Trigonal CoAgSn2 from first principles

CoAgSn2 was modelled from CoCuSn2 (P-3m1; itself made from SnCu by substitution) by replacing Cu by Ag.

Method
VASP relaxed the cell in PBEsol, with PBE PAW potentials (Co, Ag, Sn_d), a 500 eV cutoff, Gaussian smearing of 0.1 eV. That geometry also served for r2SCAN (VASP). A copy was also relaxed with the machine-learned potential MACE-MPA-0.

Computing times, on virtual CPUs of a shared server
Method | k-points | One run
PBEsol (VASP) | 11×11×7 | 1.8 min on 1 CPU
r2SCAN (VASP) | 11×11×7 | 6.1 min on 2 CPUs
MACE-MPA-0 | n/a | under 1 s on 1 CPU
One run is the wall time to compute the 4-atom cell from scratch, at fixed geometry with those k-points, plus any analysis of its bands, orbitals and charges, which differs between methods.

The density of states is a broadened average over interpolated bands, and can be 20% or more from the value at the Fermi level itself. The properties listed below are for a state with no moment on Co. The Fermi velocity is from interpolated bands, which at times puts it 10 to 20% too low.

Properties
Property | Method and value
Formation energy (eV/atom) | PBEsol gives −0.048, MACE-MPA-0 gives 0.007
Volume per atom (Å³) | PBEsol gives 19.10, MACE-MPA-0 gives 20.09
Bulk modulus (GPa) | MACE-MPA-0 gives 75
Density of states at E_F (states/eV per atom) | PBEsol gives 0.65, r2SCAN gives 0.59
Shear modulus (GPa) | MACE-MPA-0 gives 33
Debye temperature from elasticity (K) | MACE-MPA-0 gives 243
Highest phonon at Γ (cm⁻¹) | PBEsol gives 226, MACE-MPA-0 gives 193
Mean Fermi velocity (10⁵ m/s) | PBEsol gives 5.4, r2SCAN gives 5.8

It has no band gap in PBEsol. Local-orbital PBE in the program CP2K disagrees on the formation energy, giving 0.137 eV/atom.

Stability
At 0 K, PBEsol finds no imaginary vibration at the zone centre.

Structure
The crystal is trigonal, P-3m1 (No. 164), with a = 4.056 Å, c = 5.361 Å. Its sites are Co 1a (0, 0, 0); Ag 1b (0, 0, 1/2); Sn 2d (1/3, 2/3, 0.201).